Relaxed structures: InS

The amount of P in a sheet of InS was varied, by putting it in place of one S atom in cells of 36, 16 and 8 atoms. In each cell the atoms and the in-plane lattice relaxed.

A sheet of InS, relaxed in r2SCAN (VASP):
4
Lattice="3.8804 0 0 -1.9402 3.3605 0 0 0 18.1845" pbc="T T F"
S 0 2.24 6.522
In 1.94 1.12 7.692
In 1.94 1.12 10.493
S 0 2.24 11.662

P substituting for S in a sheet of InS, 5.56% P, spin-polarized, relaxed in r2SCAN (VASP):
36
Lattice="11.703 0 0 -5.8515 10.1351 0 0 0 18.1845" pbc="T T F"
S 3.941 2.253 6.527
S 7.762 2.253 6.527
S 5.851 5.631 6.542
S -1.971 5.665 6.527
S 1.971 5.665 6.527
S -3.882 8.974 6.527
S 3.882 8.974 6.527
S 0 9.009 6.556
P 0 2.252 6.656
In 1.992 1.102 7.646
In 9.711 1.102 7.646
In 0 4.553 7.646
In 5.851 1.123 7.716
In 3.897 4.502 7.687
In 7.806 4.502 7.687
In -1.947 7.885 7.716
In 1.947 7.885 7.716
In 5.851 7.888 7.687
In 1.982 1.108 10.47
In 5.851 1.124 10.513
In 9.721 1.108 10.47
In 0 4.541 10.47
In 3.899 4.503 10.489
In 7.804 4.503 10.489
In -1.948 7.884 10.513
In 1.948 7.884 10.513
In 5.851 7.885 10.489
S 0 2.252 11.556
S 5.851 5.631 11.645
S 3.9 2.257 11.661
S 7.803 2.257 11.661
S -1.953 5.627 11.661
S 1.953 5.627 11.661
S -3.905 9.008 11.661
S 0 9.009 11.677
S 3.905 9.008 11.661

P substituting for S in a sheet of InS, 12.5% P, spin-polarized, relaxed in r2SCAN (VASP):
16
Lattice="7.858 0 0 -3.929 6.8052 0 0 0 18.1845" pbc="T T F"
S 3.929 2.269 6.551
S -1.965 5.671 6.551
S 1.965 5.671 6.551
P 0 2.268 6.659
In 1.981 1.125 7.668
In 5.877 1.125 7.668
In 3.929 4.537 7.685
In 0 4.556 7.668
In 1.984 1.123 10.488
In 5.874 1.123 10.488
In 3.929 4.537 10.486
In 0 4.559 10.488
S 0 2.268 11.586
S 3.929 2.274 11.647
S -1.97 5.668 11.647
S 1.97 5.668 11.647

P substituting for S in a sheet of InS, 25% P, spin-polarized, relaxed in r2SCAN (VASP):
8
Lattice="0 6.8826 0 -3.9805 0 0 0 0 18.1845" pbc="T T F"
S -1.99 5.726 6.567
P 0 2.291 6.708
In -1.99 1.115 7.635
In 0 4.614 7.663
In -1.99 1.132 10.482
In 0 4.613 10.483
S 0 2.304 11.573
S -1.99 5.736 11.627
